Relaxed structures: W

Biaxial strain was applied to pure W in the (001) plane. Positive strain is tensile. The atoms and the rest of the lattice relaxed, so that the only stress is the imposed one.

W (Fd-3m), relaxed in vdW-DF3-opt2 (Quantum ESPRESSO):
{"group": "Fd-3m", "origin": 2, "cell": {"a": 7.349}, "sites": [["W", "8b", 0.125, 0.125, 0.625], ["W", "16c", 0, 0, 0]]}

W (Fd-3m), +0.75% biaxial strain in the (001) plane, relaxed in r2SCAN (VASP):
{"group": "I4_1/amd", "origin": 2, "cell": {"a": 5.243, "c": 7.269}, "sites": [["W", "4a", 0, 0.25, 0.875], ["W", "8d", 0, 0, 0.5]]}

W (Fd-3m), +0.75% biaxial strain in the (001) plane, relaxed in PBEsol (GPAW):
{"group": "I4_1/amd", "origin": 2, "cell": {"a": 5.213, "c": 7.231}, "sites": [["W", "4a", 0, 0.25, 0.875], ["W", "8d", 0, 0, 0.5]]}

W (Fd-3m), +0.75% biaxial strain in the (001) plane, relaxed in LDA (VASP):
{"group": "I4_1/amd", "origin": 2, "cell": {"a": 5.194, "c": 7.202}, "sites": [["W", "4a", 0, 0.25, 0.875], ["W", "8d", 0, 0, 0.5]]}

W (Fd-3m), +0.75% biaxial strain in the (001) plane, relaxed in vdW-DF3-opt2 (Quantum ESPRESSO):
{"group": "I4_1/amd", "origin": 2, "cell": {"a": 5.236, "c": 7.259}, "sites": [["W", "4a", 0, 0.25, 0.875], ["W", "8d", 0, 0, 0.5]]}

W (Fd-3m), +1.5% biaxial strain in the (001) plane, relaxed in r2SCAN (VASP):
{"group": "I4_1/amd", "origin": 2, "cell": {"a": 5.282, "c": 7.181}, "sites": [["W", "4a", 0, 0.25, 0.875], ["W", "8d", 0, 0, 0.5]]}

W (Fd-3m), +1.5% biaxial strain in the (001) plane, relaxed in PBEsol (GPAW):
{"group": "I4_1/amd", "origin": 2, "cell": {"a": 5.252, "c": 7.148}, "sites": [["W", "4a", 0, 0.25, 0.875], ["W", "8d", 0, 0, 0.5]]}

W (Fd-3m), +1.5% biaxial strain in the (001) plane, relaxed in LDA (VASP):
{"group": "I4_1/amd", "origin": 2, "cell": {"a": 5.232, "c": 7.117}, "sites": [["W", "4a", 0, 0.25, 0.875], ["W", "8d", 0, 0, 0.5]]}

W (Fd-3m), +1.5% biaxial strain in the (001) plane, relaxed in vdW-DF3-opt2 (Quantum ESPRESSO):
{"group": "I4_1/amd", "origin": 2, "cell": {"a": 5.275, "c": 7.174}, "sites": [["W", "4a", 0, 0.25, 0.875], ["W", "8d", 0, 0, 0.5]]}

W (Fd-3m), +2.25% biaxial strain in the (001) plane, relaxed in r2SCAN (VASP):
{"group": "I4_1/amd", "origin": 2, "cell": {"a": 5.321, "c": 7.101}, "sites": [["W", "4a", 0, 0.25, 0.875], ["W", "8d", 0, 0, 0.5]]}

W (Fd-3m), +2.25% biaxial strain in the (001) plane, relaxed in PBEsol (GPAW):
{"group": "I4_1/amd", "origin": 2, "cell": {"a": 5.291, "c": 7.072}, "sites": [["W", "4a", 0, 0.25, 0.875], ["W", "8d", 0, 0, 0.5]]}

W (Fd-3m), +2.25% biaxial strain in the (001) plane, relaxed in LDA (VASP):
{"group": "I4_1/amd", "origin": 2, "cell": {"a": 5.271, "c": 7.037}, "sites": [["W", "4a", 0, 0.25, 0.875], ["W", "8d", 0, 0, 0.5]]}

W (Fd-3m), +2.25% biaxial strain in the (001) plane, relaxed in vdW-DF3-opt2 (Quantum ESPRESSO):
{"group": "I4_1/amd", "origin": 2, "cell": {"a": 5.313, "c": 7.095}, "sites": [["W", "4a", 0, 0.25, 0.875], ["W", "8d", 0, 0, 0.5]]}

W (Fd-3m), +2.25% biaxial strain in the (001) plane, other dimensions held, relaxed in r2SCAN (VASP):
{"group": "I4_1/amd", "origin": 2, "cell": {"a": 5.321, "c": 7.359}, "sites": [["W", "4a", 0, 0.25, 0.875], ["W", "8d", 0, 0, 0.5]]}

W (Fd-3m), +2.25% biaxial strain in the (001) plane, other dimensions held, relaxed in PBEsol (GPAW):
{"group": "I4_1/amd", "origin": 2, "cell": {"a": 5.291, "c": 7.317}, "sites": [["W", "4a", 0, 0.25, 0.875], ["W", "8d", 0, 0, 0.5]]}

W (Fd-3m), +2.25% biaxial strain in the (001) plane, other dimensions held, relaxed in LDA (VASP):
{"group": "I4_1/amd", "origin": 2, "cell": {"a": 5.271, "c": 7.29}, "sites": [["W", "4a", 0, 0.25, 0.875], ["W", "8d", 0, 0, 0.5]]}

W (Fd-3m), +2.25% biaxial strain in the (001) plane, other dimensions held, relaxed in vdW-DF3-opt2 (Quantum ESPRESSO):
{"group": "I4_1/amd", "origin": 2, "cell": {"a": 5.313, "c": 7.349}, "sites": [["W", "4a", 0, 0.25, 0.875], ["W", "8d", 0, 0, 0.5]]}
